Computed properties of Co2Ge3 (C2/c)

The starting structure is a calculated one from the Alexandria database (agm003287239).

Our DFT code relaxed the cell in r2SCAN, with our DFT code's soft PAW datasets, plane waves to 500 eV, Gaussian smearing of 0.1 eV. That geometry also served for the hybrid HSE06 (our DFT code). A copy was also relaxed with PBEsol (our DFT code) and the machine-learned potential MACE-MPA-0.

Computing times, on virtual CPUs of a shared AMD EPYC server
Method | k-points | One run
r2SCAN (our DFT code) | 7×7×6 | 1.9 min on 1 CPU
r2SCAN (VASP) | 7×7×6 | not given
PBEsol (our DFT code) | 7×7×6 | 68 s on 1 CPU
r2SCAN+rVV10 (our DFT code) | 7×7×6 | 69 s on 1 CPU
HSE06 (our DFT code) | 7×7×6 | 67 s on 8 CPUs
MACE-MPA-0 | n/a | under 1 s on 1 CPU
One run is the wall time to compute the 10-atom cell from scratch, at fixed geometry with those k-points, plus any analysis of its bands, orbitals and charges, which differs between methods.

The properties listed below are for a state with no moment on Co. HSE06 tends to make a metal's bands too wide and its moments too large, so a GGA is often nearer to measurement. The density of states is a broadened average over interpolated bands, and can be 20% or more from the value at the Fermi level itself.

{"space_group": "C2/c (No. 15)", "abc_angstrom": [10.646, 5.032, 6.581], "angles": [90, 123.82, 90], "sites": [["Co", "8f", 0.0666, 0.2389, 0.4963], ["Ge", "4e", 0, 0.618, 0.25], ["Ge", "8f", 0.1856, 0.1031, 0.2808]]}

Property | r2SCAN | HSE06 | PBEsol | MACE-MPA-0
Formation energy (eV/atom) | 0.004 | n/a | −0.205 | −0.139
Volume per atom (Å³) | 14.65 | n/a | 14.39 | 14.82
Bulk modulus (GPa) | n/a | n/a | 134 | 110
Density of states at E_F (states/eV per atom) | 0.39 | 0.23 | 0.45 | n/a
Shear modulus (GPa) | n/a | n/a | 64 | 51
Debye temperature from elasticity (K) | n/a | n/a | 392 | 352
Highest phonon at Γ (cm⁻¹) | n/a | n/a | 327 | 283

It has no band gap in r2SCAN, and the states at the Fermi level are mainly Co d. It has none in HSE06 either.

At 0 K, PBEsol finds no imaginary vibration at the zone centre.